ZrPt6Si6 (P6/mmm)

This crystal was built from ZrCo6Si6 (P6/mmm; itself made from HfCo6Ge6 by substitution) by replacing Co by Pt.

How was it computed?
VASP relaxed the cell in r2SCAN, with PBE PAW potentials (Si, Zr_sv, Pt), a 450 eV cutoff, Gaussian smearing of 0.1 eV. A copy was also relaxed with PBEsol (GPAW), the machine-learned potential MACE-MPA-0 and BLYP (VASP).

Computing times, on virtual CPUs of a shared Intel Xeon server
Method | k-points | One run
r2SCAN (VASP) | 7×7×4 | not given
r2SCAN (GPAW) | 7×7×4 | 4.5 min on 8 CPUs
PBEsol (GPAW) | 7×7×4 | 2.7 min on 6 CPUs
BLYP (VASP) | 7×7×4 | not given
TPSS (VASP) | 7×7×4 | not given
MACE-MPA-0 | n/a | under 1 s on 1 CPU
One run is the wall time to compute the 13-atom cell from scratch, at fixed geometry with those k-points, plus any analysis of its bands, orbitals and charges, which differs between methods.

A machine-learned potential finds that this structure, once disturbed, distorts and gains at least 160 meV per atom. The density of states is a broadened average over interpolated bands, and can be 20% or more from the value at the Fermi level itself.

Where are the atoms?
The crystal is hexagonal (P6/mmm). Its primitive cell in POSCAR format:
ZrPt6Si6
1.0
5.4931 0 0
-2.7466 4.7572 0
0 0 7.7391
Si Pt Zr
6 6 1
Direct
0.6667 0.3333 0
0.3333 0.6667 0
0.6667 0.3333 0.5
0.3333 0.6667 0.5
0 0 0.656
0 0 0.344
0.5 0.5 0.7482
0.5 0 0.7482
0 0.5 0.7482
0.5 0.5 0.2518
0.5 0 0.2518
0 0.5 0.2518
0 0 0

What is known of its stability?
At 0 K, MACE-MPA-0 finds it unstable, with imaginary vibration at the zone centre (down to 135i cm⁻¹).

What does the calculation predict?
Property | Method and value
Formation energy (eV/atom) | r2SCAN gives −0.417, PBEsol gives −0.480, MACE-MPA-0 gives −0.428, BLYP gives −0.242
Volume per atom (Å³) | r2SCAN gives 15.56, PBEsol gives 15.38, MACE-MPA-0 gives 15.57, BLYP gives 17.04
Density of states within 0.4 eV of E_F (states/eV per atom) | r2SCAN gives 0.46, PBEsol gives 0.49, BLYP gives 0.57

It has no band gap in r2SCAN.